Relaxed structures: Cs4Sb2O5

One point defect at a time was put into Cs4Sb2O5: O vacancy (3-fold site); Sb vacancy (site 2 of 2); Cs vacancy (site 4 of 4). The perfect cell has 44 atoms. Its lattice was held, and the atoms relaxed.

Cs4Sb2O5 (Cm), relaxed in PBEsol:
{"group": "Cm", "cell": {"a": 10.573, "b": 6.898, "c": 8.128, "beta": 99.25}, "sites": [["Cs", "2a", 0.0007, 0, 0.9977], ["Cs", "2a", 0.1679, 0.5, 0.6478], ["Cs", "2a", 0.3342, 0, 0.3517], ["Cs", "2a", 0.4908, 0.5, 0.4883], ["O", "2a", 0.4519, 0, 0.0459], ["O", "4b", 0.121, 0.2851, 0.3075], ["O", "4b", 0.42, 0.2164, 0.7156], ["Sb", "2a", 0.1369, 0.5, 0.1617], ["Sb", "2a", 0.3469, 0, 0.8166]]}

A neutral O vacancy (3-fold site) in Cs4Sb2O5 (Cm), 44-atom cell, relaxed in PBEsol:
43
Lattice="1.292 6.8981 -8.0249 -1.292 6.8981 8.0249 9.281 0 8.0052" pbc="T T T"
Cs 1.288 6.898 -7.998
Cs 4.349 6.898 -5.088
Cs 2.247 3.563 -2.775
Cs 2.247 10.233 -2.775
O 4.685 5.402 -2.269
O 4.685 8.394 -2.269
Sb 4.121 6.898 -1.155
O 0.542 3.383 -0.356
O 0.542 10.413 -0.356
Sb 6.367 6.898 1.109
Sb 1.387 3.451 1.47
Sb 1.387 10.345 1.47
O 5.762 5.402 2.194
O 5.762 8.395 2.194
O 0.543 1.949 2.332
O 0.462 4.931 2.277
O 0.462 8.865 2.277
O 0.543 11.847 2.332
Cs 8.337 3.461 2.787
Cs 3.012 6.898 2.789
Cs 8.337 10.335 2.787
Cs 9.861 6.898 3.996
Cs 4.724 3.471 4.066
Cs -0.549 6.898 4.128
Cs 4.724 10.325 4.066
Cs 6.181 6.898 5.068
O 8.382 1.963 5.518
O 8.398 4.926 5.545
O 3.091 5.416 5.528
O 3.091 8.38 5.528
O 8.398 8.87 5.545
O 8.382 11.833 5.518
Sb 8.027 3.433 6.701
Sb 2.743 6.898 6.702
Sb 8.027 10.363 6.701
O 4.551 6.898 7.636
Cs 3.98 3.542 8.021
Cs 9.25 6.898 7.993
Cs 3.98 10.255 8.021
Sb 5.357 6.898 9.488
O 4.451 5.416 10.314
O 4.451 8.38 10.314
Cs 4.876 6.898 13.274

A neutral O vacancy (3-fold site) in Cs4Sb2O5 (Cm), 44-atom cell, relaxed in r2SCAN:
43
Lattice="1.3203 6.9596 -8.079 -1.3203 6.9596 8.079 9.3895 0 8.0439" pbc="T T T"
Cs 4.403 6.96 -5.145
Cs 2.26 3.587 -2.78
Cs 2.26 10.333 -2.78
O 4.76 5.473 -2.278
O 4.76 8.446 -2.278
Sb 4.187 6.96 -1.173
O 0.479 3.417 -0.323
O 0.479 10.503 -0.323
Cs 10.706 6.96 -0.031
Sb 6.443 6.96 1.118
Sb 1.39 3.479 1.46
Sb 1.39 10.441 1.46
O 5.845 5.473 2.205
O 5.845 8.447 2.205
O 0.57 1.987 2.341
O 0.492 4.949 2.291
O 0.492 8.97 2.291
O 0.57 11.933 2.341
Cs 8.436 3.496 2.769
Cs 3.04 6.96 2.795
Cs 8.436 10.424 2.769
Cs 9.958 6.96 3.976
Cs 4.761 3.497 4.075
Cs -0.58 6.96 4.128
Cs 4.761 10.423 4.075
Cs 6.243 6.96 5.124
O 8.51 2.006 5.554
O 8.523 4.953 5.585
O 3.14 5.485 5.583
O 3.14 8.435 5.583
O 8.523 8.966 5.585
O 8.51 11.914 5.554
Sb 8.117 3.467 6.721
Sb 2.761 6.96 6.741
Sb 8.117 10.453 6.721
O 4.533 6.96 7.716
Cs 9.375 6.96 8.013
Cs 4.028 3.576 8.057
Cs 4.028 10.343 8.057
Sb 5.407 6.96 9.525
O 4.528 5.486 10.372
O 4.528 8.433 10.372
Cs 4.933 6.96 13.343

A neutral Sb vacancy (site 2 of 2) in Cs4Sb2O5 (Cm), 44-atom cell, spin-polarized, relaxed in PBEsol:
43
Lattice="1.292 6.8981 -8.0249 -1.292 6.8981 8.0249 9.281 0 8.0052" pbc="T T T"
Cs 0.835 6.898 -4.01
O 4.407 5.403 -2.475
O 4.407 8.394 -2.475
Sb 4.103 6.898 -1.317
O 0.631 3.635 -0.416
O 5.906 6.898 -0.395
O 0.631 10.161 -0.416
Cs 0.113 6.898 -0.087
Sb 1.399 3.475 1.434
Sb 6.695 6.898 1.441
Sb 1.399 10.322 1.434
O 0.426 1.986 2.163
O 0.426 11.81 2.163
O 0.526 4.973 2.267
O 5.811 5.411 2.28
O 5.811 8.385 2.28
O 0.526 8.823 2.267
Cs 3.081 6.898 2.638
O 5.763 1.828 2.717
O 5.763 11.968 2.717
Cs 8.338 3.485 2.821
Cs 8.338 10.311 2.821
Cs 4.79 3.483 4.244
Cs 4.79 10.313 4.244
Cs 0.921 3.413 5.127
Cs 0.921 10.383 5.127
Cs 6.172 6.898 5.193
O 3.157 5.379 5.422
O 3.157 8.417 5.422
O 8.339 4.982 5.523
O 8.339 8.814 5.523
O 8.537 2.009 5.557
O 8.537 11.787 5.557
Sb 2.534 6.898 6.415
Sb 8.095 3.481 6.705
Sb 8.095 10.316 6.705
O 3.445 6.898 8.068
Cs 4.002 3.713 8.202
Cs 4.002 10.083 8.202
Cs 2.067 6.898 10.685
Cs 8.582 6.898 11.969
Cs 4.97 6.898 13.14
Cs 7.959 6.898 15.999

A neutral Sb vacancy (site 2 of 2) in Cs4Sb2O5 (Cm), 44-atom cell, spin-polarized, relaxed in r2SCAN:
43
Lattice="1.3203 6.9596 -8.079 -1.3203 6.9596 8.079 9.3895 0 8.0439" pbc="T T T"
Cs 0.858 6.96 -4.04
O 4.514 5.474 -2.484
O 4.514 8.445 -2.484
Sb 4.121 6.96 -1.347
O 0.584 3.622 -0.385
O 0.584 10.298 -0.385
O 5.861 6.96 -0.332
Cs 0.1 6.96 -0.1
Sb 1.418 3.505 1.43
Sb 1.418 10.415 1.43
Sb 6.748 6.96 1.451
O 0.493 2.013 2.192
O 0.493 11.906 2.192
O 0.54 4.982 2.275
O 5.881 5.484 2.315
O 5.881 8.436 2.315
O 0.54 8.937 2.275
Cs 3.087 6.96 2.635
Cs 8.466 3.567 2.796
Cs 8.466 10.352 2.796
Cs 4.862 3.496 4.252
Cs 4.862 10.423 4.252
Cs 0.914 3.441 5.176
Cs 6.263 6.96 5.225
Cs 0.914 10.478 5.176
O 3.176 5.448 5.483
O 3.176 8.472 5.483
O 8.638 2.045 5.59
O 8.473 5.005 5.572
O 8.473 8.914 5.572
O 8.638 11.874 5.59
Sb 2.568 6.96 6.453
Sb 8.189 3.506 6.733
Sb 8.189 10.414 6.733
O 3.404 6.96 8.131
Cs 4.04 3.668 8.222
Cs 4.04 10.252 8.222
O 4.665 5.206 10.735
O 4.665 8.714 10.735
Cs 2.066 6.96 10.779
Cs 8.452 6.96 11.864
Cs 4.974 6.96 13.306
Cs 8.064 6.96 16.072

A neutral Cs vacancy (site 4 of 4) in Cs4Sb2O5 (Cm), 44-atom cell, relaxed in PBEsol:
43
Lattice="1.292 6.8981 -8.0249 -1.292 6.8981 8.0249 9.281 0 8.0052" pbc="T T T"
Cs 4.369 6.898 -5.196
Cs 0.846 6.898 -3.893
O 4.198 5.399 -2.483
O 4.198 8.397 -2.483
Sb 4.003 6.898 -1.313
O 0.622 3.773 -0.354
O 5.794 6.898 -0.399
O 0.622 10.023 -0.354
Cs 10.332 6.898 -0.126
Cs 5.239 3.471 0.024
Cs 5.239 10.326 0.024
Sb 6.604 6.898 1.425
Sb 1.366 3.477 1.482
Sb 1.366 10.319 1.482
O 0.361 1.975 2.134
O 0.361 11.821 2.134
O 5.769 5.39 2.27
O 5.769 8.406 2.27
O 0.529 4.955 2.383
O 0.529 8.842 2.383
Cs 8.357 3.486 2.807
Cs 8.357 10.31 2.807
Cs 3.011 6.898 2.92
Cs 4.86 3.268 4.254
Cs 4.86 10.528 4.254
Cs 6.202 6.898 5.11
Cs 0.932 3.613 5.201
Cs 0.932 10.183 5.201
O 8.373 4.993 5.482
O 8.373 8.803 5.482
O 8.654 2.065 5.584
O 3.24 5.408 5.601
O 3.24 8.388 5.601
O 8.654 11.731 5.584
Sb 8.132 3.527 6.694
Sb 8.132 10.27 6.694
Sb 2.914 6.898 6.77
O 4.745 6.898 7.636
Cs 9.271 6.898 8.052
Sb 5.314 6.898 9.555
O 4.328 5.378 10.183
O 4.328 8.418 10.183
Cs 8.339 6.898 11.994

A neutral Cs vacancy (site 4 of 4) in Cs4Sb2O5 (Cm), 44-atom cell, relaxed in r2SCAN:
43
Lattice="1.3203 6.9596 -8.079 -1.3203 6.9596 8.079 9.3895 0 8.0439" pbc="T T T"
Cs 4.444 6.96 -5.222
Cs 0.836 6.96 -3.933
O 4.271 5.468 -2.469
O 4.271 8.451 -2.469
Sb 4.036 6.96 -1.311
O 5.792 6.96 -0.359
O 0.551 3.746 -0.322
O 0.551 10.174 -0.322
Cs 10.533 6.96 -0.146
Cs 5.332 3.514 -0.01
Cs 5.332 10.406 -0.01
Sb 6.694 6.96 1.412
Sb 1.378 3.505 1.474
Sb 1.378 10.414 1.474
O 0.421 2.009 2.181
O 0.421 11.91 2.181
O 5.88 5.463 2.281
O 5.88 8.456 2.281
O 0.557 4.974 2.382
O 0.557 8.945 2.382
Cs 8.454 3.514 2.793
Cs 8.454 10.406 2.793
Cs 3.055 6.96 2.892
Cs 4.894 3.3 4.243
Cs 4.894 10.619 4.243
Cs 6.27 6.96 5.155
Cs 0.924 3.619 5.25
Cs 0.924 10.3 5.25
O 8.485 5.019 5.543
O 8.485 8.9 5.543
O 8.748 2.102 5.603
O 3.263 5.476 5.627
O 3.263 8.443 5.627
O 8.748 11.818 5.603
Sb 8.205 3.541 6.717
Sb 8.205 10.379 6.717
Sb 2.91 6.96 6.779
O 4.705 6.96 7.687
Cs 9.38 6.96 8.072
Sb 5.37 6.96 9.565
O 4.421 5.447 10.235
O 4.421 8.473 10.235
Cs 8.469 6.96 12.066
